Crystal record: SrGe4Se2S3 (Immm)

This crystal was modelled from SrPb4Se5 (Immm) by replacing 60% of the Se by S in an ordered pattern, then replacing Pb by Ge.

How was it computed?
Our DFT code relaxed the cell in r2SCAN, with our DFT code's soft PAW datasets, plane waves to 500 eV, Gaussian smearing of 0.02 eV. That geometry also served for the hybrid HSE06 (our DFT code). A copy was also relaxed with PBEsol (our DFT code).

Computing times, on virtual CPUs of a shared AMD EPYC server
Method | k-points | One run
r2SCAN (our DFT code) | 7×7×7 | 1.7 min on 1 CPU
PBEsol (our DFT code) | 7×7×7 | 62 s on 1 CPU
r2SCAN+rVV10+SOC (our DFT code) | 7×7×7 | 2.1 min on 4 CPUs
HSE06 (our DFT code) | 4×4×4 | 64 s on 2 CPUs
HISS (our DFT code) | 4×4×4 | 67 s on 2 CPUs
One run is the wall time to compute the 10-atom cell from scratch, at fixed geometry with those k-points, plus any analysis of its bands, orbitals and charges, which differs between methods.

A machine-learned potential finds that this structure, once disturbed, distorts and gains at least 68 meV per atom. The formation energy's elemental references include the S8 molecule.

Where are the atoms?
The crystal is orthorhombic (Immm). Its primitive cell in POSCAR format:
SrGe4Se2S3
1.0
-3.9807 0 0
0 5.6473 0
1.9903 -2.8236 -10.0614
S Se Sr Ge
3 2 1 4
Direct
0 0.5 0
0.1958 0.6958 0.3916
0.8042 0.3042 0.6084
0.3862 0.8862 0.7725
0.6138 0.1138 0.2275
0 0 0
0.7929 0.7929 0.5858
0.2071 0.2071 0.4142
0.6047 0.6047 0.2094
0.3953 0.3953 0.7906

What is known of its stability?
At 0 K, r2SCAN finds it unstable, with imaginary vibration at the zone centre (down to 149i cm⁻¹).

What does the calculation predict?
Band gap (eV): r2SCAN gives 0.69, HSE06 gives 0.97, PBEsol gives 0.42
Formation energy (eV/atom): r2SCAN gives −0.529, PBEsol gives −0.569
Volume per atom (Å³): r2SCAN gives 22.62, PBEsol gives 21.81
Harmonic-mean hole mass (m_e): r2SCAN gives 0.11, PBEsol gives 0.09

In r2SCAN the gap is indirect; the valence edge is mainly S p, Ge s and Se p; the conduction edge is mainly Ge p. VdW-DF2 in the program VASP disagrees on the volume per atom, giving 25.56 Å³.